Computed properties of LaAu2InO4 (P-3m1)

This crystal was derived from LaCu2InO4 (P-3m1) by replacing Cu by Au.

We optimised the atoms and lattice with plane-wave HSE06 in our DFT code, keeping the symmetry. We then ran RPA@r2SCAN (VASP) on the result. For comparison we relaxed it with r2SCAN (our DFT code).

Computing times, on virtual CPUs of a shared AMD EPYC server
Method | k-points | One run
HSE06 (our DFT code) | 8×8×2 | 54 s on 2 CPUs
r2SCAN (our DFT code) | 8×8×2 | 27 s on 1 CPU
r2SCAN+D3(BJ)-ATM (our DFT code) | 8×8×2 | 20 s on 1 CPU
B3PW91 (VASP) | 5×5×1 | not given
RPA@r2SCAN (VASP) | n/a | not given
One run is the wall time to compute the 8-atom cell from scratch, at fixed geometry with those k-points, plus any analysis of its bands, orbitals and charges, which differs between methods. The RPA's time for a cell covers about twenty starts of its program, on the primitive cell and several k-meshes, which count as one run.

The RPA's numerical error is about 5 meV per atom in a crystal with a clear gap and 15 in one without, or at times three times that, so it doesn't resolve smaller differences.

Method | Band gap (eV) | Formation energy (eV/atom) | Volume per atom (Å³) | Harmonic-mean electron mass (m_e)
HSE06 | 1.39 | −1.523 | 17.18 | n/a
r2SCAN | 0.71 | −1.662 | 17.22 | 0.426
RPA@r2SCAN | n/a | −1.602 | n/a | n/a

In HSE06 the gap is indirect. Rev-vdW-DF2 in the program VASP disagrees on the band gap, giving 0.24 eV. All-electron PBEsol in the program FLEUR disagrees on the band gap, giving 0.25 eV.

At 0 K, HSE06 finds no imaginary vibration at the zone centre, though PBEsol in our DFT code finds a vibration that is very soft or unstable.

The crystal is trigonal (P-3m1). Its primitive cell in POSCAR format:
LaAu2InO4
1.0
1.8115 3.1377 0
-3.6231 0 0
0 0 12.0931
O Au In La
4 2 1 1
Direct
0.3333 0.6667 0.0928
0.6667 0.3333 0.9072
0.3333 0.6667 0.426
0.6667 0.3333 0.574
0.3333 0.6667 0.2587
0.6667 0.3333 0.7413
0 0 0.5
0 0 0

La has 6 O at 2.37 Å; In has 6 O at 2.28 Å.